V2CoGa (Ama2)

This crystal was built from V2FeGa (Ama2) by replacing Fe by Co.

How was it computed?
r2SCAN: meta-GGA DFT (VASP), gave the structure
PBEsol: plane-wave DFT (VASP), relaxed for itself
MACE-MPA-0: machine-learned potential, relaxed for itself

Computing times, on virtual CPUs of a shared Intel Xeon server
Method | k-points | One run
r2SCAN (VASP) | 9×9×9 | not given
r2SCAN (GPAW) | 9×9×9 | 4.2 min on 8 CPUs
PBEsol (VASP) | 9×9×9 | not given
TASK (VASP) | 9×9×9 | not given
MACE-MPA-0 | n/a | under 1 s on 1 CPU
One run is the wall time to compute the 8-atom cell from scratch, at fixed geometry with those k-points, plus any analysis of its bands, orbitals and charges, which differs between methods.

The properties listed below are for a state with no moment on Co. The density of states is a broadened average over interpolated bands, and can be 20% or more from the value at the Fermi level itself.

Where are the atoms?
The crystal is orthorhombic (Ama2). Its primitive cell in extended XYZ format, in Å:
8
Lattice="4.564 0 0 0 3.3057 3.3017 0 -3.3057 3.3017" pbc="T T T"
V 0 0 0.024
V 2.282 0 0.024
V 1.141 0.742 2.453
V 3.423 -0.742 2.453
Co 1.141 -0.865 4.068
Co 3.423 0.865 4.068
Ga 1.141 1.57 4.914
Ga 3.423 -1.57 4.914

What does the calculation predict?
Property | Method and value
Formation energy (eV/atom) | r2SCAN gives −0.197, PBEsol gives −0.261, MACE-MPA-0 gives −0.187
Volume per atom (Å³) | r2SCAN gives 12.45, PBEsol gives 12.26, MACE-MPA-0 gives 12.62
Bulk modulus (GPa) | MACE-MPA-0 gives 158
Density of states at E_F (states/eV per atom) | r2SCAN gives 0.88, PBEsol gives 0.91

It has no band gap in r2SCAN, and the states at the Fermi level are mainly V d and Co d.

What is known of its stability?
At 0 K, MACE-MPA-0 finds no imaginary vibration in a supercell of 64 atoms.